Relaxed structures: Ga2TeSe

In Ga2TeSe, one Te atom in 8 was replaced by P, Br or Sb. All runs used one cell of 32 atoms, in which the atoms and the lattice relaxed.

P substituting for Te in Ga2TeSe (P-6m2), 1 in 8, spin-polarized, relaxed in PBE+D3(BJ) (VASP):
{"group": "P3m1", "cell": {"a": 7.848, "c": 16.017}, "sites": [["Ga", "1a", 0, 0, 0.4222], ["Ga", "1a", 0, 0, 0.5739], ["Ga", "1b", "1/3", "2/3", 0.0792], ["Ga", "1b", "1/3", "2/3", 0.9259], ["Ga", "3d", 0.003, 0.5015, 0.5705], ["Ga", "3d", 0.0299, 0.515, 0.4179], ["Ga", "3d", 0.3336, 0.1668, 0.9256], ["Ga", "3d", 0.3339, 0.167, 0.079], ["P", "1b", "1/3", "2/3", 0.3504], ["Se", "1a", 0, 0, 0.147], ["Se", "1a", 0, 0, 0.8565], ["Se", "3d", 0.0002, 0.5001, 0.8566], ["Se", "3d", 0.0007, 0.5003, 0.148], ["Te", "1b", "1/3", "2/3", 0.6576], ["Te", "3d", 0.3358, 0.1679, 0.6549], ["Te", "3d", 0.3358, 0.1679, 0.3433]]}

Br substituting for Te in Ga2TeSe (P-6m2), 1 in 8, relaxed in PBE+D3(BJ) (VASP):
{"group": "P3m1", "cell": {"a": 7.862, "c": 16.288}, "sites": [["Br", "1b", "1/3", "2/3", 0.3599], ["Ga", "1a", 0, 0, 0.4245], ["Ga", "1a", 0, 0, 0.5743], ["Ga", "1b", "1/3", "2/3", 0.0746], ["Ga", "1b", "1/3", "2/3", 0.9237], ["Ga", "3d", 0.334, 0.167, 0.9238], ["Ga", "3d", 0.3344, 0.1672, 0.0748], ["Ga", "3d", 0.5011, 0.0022, 0.5768], ["Ga", "3d", 0.5127, 0.0255, 0.4264], ["Se", "1a", 0, 0, 0.1421], ["Se", "1a", 0, 0, 0.8563], ["Se", "3d", 0.0003, 0.5002, 0.8558], ["Se", "3d", 0.0009, 0.5004, 0.1431], ["Te", "1b", "1/3", "2/3", 0.6569], ["Te", "3d", 0.3283, 0.1641, 0.3361], ["Te", "3d", 0.3307, 0.1654, 0.659]]}
